Crystal record: BaWF6 (Fm-3m)

BaWF6 was modelled from CaSnF6 (R-3) by replacing Ca by Ba, then replacing Sn by W.

GPAW relaxed the cell in PBE, with GPAW's PBE PAW data sets, plane waves to 600 eV, Gaussian smearing of 0.1 eV. A copy was also relaxed with SCAN (VASP).

Computing times, on virtual CPUs of a shared server
Method | k-points | One run
PBE (GPAW) | 7×7×7 | 2 min on 2 CPUs
SCAN (VASP) | 7×7×7 | not given
One run is the wall time to compute the 8-atom cell from scratch, at fixed geometry with those k-points, plus any analysis of its bands, orbitals and charges, which differs between methods.

The density of states is a broadened average over interpolated bands, and can be 20% or more from the value at the Fermi level itself.

The crystal is cubic (Fm-3m). Its primitive cell in POSCAR format:
BaWF6
1.0
3.2454 1.8737 5.2997
-3.2454 1.8737 5.2997
0 -3.7475 5.2997
F Ba W
6 1 1
Direct
0.7157 0.2843 0.7157
0.7157 0.7157 0.2843
0.7157 0.2843 0.2843
0.2843 0.2843 0.7157
0.2843 0.7157 0.2843
0.2843 0.7157 0.7157
0 0 0
0.5 0.5 0.5

Formation energy (eV/atom): PBE gives −2.865, SCAN gives −3.011
Volume per atom (Å³): PBE gives 24.17, SCAN gives 23.35
Density of states at E_F (states/eV per atom): PBE gives 1.80, SCAN gives 1.80

It has no band gap in PBE, and the states at the Fermi level are mainly W d. The machine-learned potential PET-MAD-S 1.6 has no result, as it relaxes the parent to another structure.